Relaxed structures: InGaSb2

A uniaxial stress strained InGaSb2 along [100]. Positive strain is tensile. Indices refer to the conventional cell of the ordered crystal (P-4m2). On the cubic axes of the simpler crystal in which Ga and In aren't told apart, [100] is of the type <110>. The atoms and the rest of the lattice relaxed, so that the only stress is the imposed one.

InGaSb2 (P-4m2), -1.6% uniaxial strain along [100], relaxed in PBEsol (VASP):
{"group": "Pmm2", "cell": {"a": 4.392, "b": 4.468, "c": 6.381}, "sites": [["Ga", "1a", 0, 0, 0.0013], ["In", "1d", 0.5, 0.5, 0.5016], ["Sb", "1b", 0, 0.5, 0.2314], ["Sb", "1c", 0.5, 0, 0.7657]]}

InGaSb2 (P-4m2), -0.8% uniaxial strain along [100], relaxed in PBEsol (VASP):
{"group": "Pmm2", "cell": {"a": 4.428, "b": 4.467, "c": 6.356}, "sites": [["Ga", "1a", 0, 0, 0.0007], ["In", "1d", 0.5, 0.5, 0.5009], ["Sb", "1b", 0, 0.5, 0.2321], ["Sb", "1c", 0.5, 0, 0.7663]]}

InGaSb2 (P-4m2), +0.8% uniaxial strain along [100], relaxed in PBEsol (VASP):
{"group": "Pmm2", "cell": {"a": 4.459, "b": 4.499, "c": 6.311}, "sites": [["Ga", "1a", 0, 0, 0.0007], ["In", "1d", 0.5, 0.5, 0.5009], ["Sb", "1b", 0, 0.5, 0.2321], ["Sb", "1c", 0.5, 0, 0.7663]]}

InGaSb2 (P-4m2), +1.6% uniaxial strain along [100], relaxed in PBEsol (VASP):
{"group": "Pmm2", "cell": {"a": 4.459, "b": 4.535, "c": 6.286}, "sites": [["Ga", "1a", 0, 0, 0.0012], ["In", "1d", 0.5, 0.5, 0.5017], ["Sb", "1b", 0, 0.5, 0.2314], ["Sb", "1c", 0.5, 0, 0.7657]]}

InGaSb2 (P-4m2), +1.6% uniaxial strain along [100], other dimensions held, relaxed in PBEsol (VASP):
{"group": "Pmm2", "cell": {"a": 4.464, "b": 4.535, "c": 6.335}, "sites": [["Ga", "1a", 0, 0, 0.0011], ["In", "1d", 0.5, 0.5, 0.5015], ["Sb", "1b", 0, 0.5, 0.2317], ["Sb", "1c", 0.5, 0, 0.7657]]}
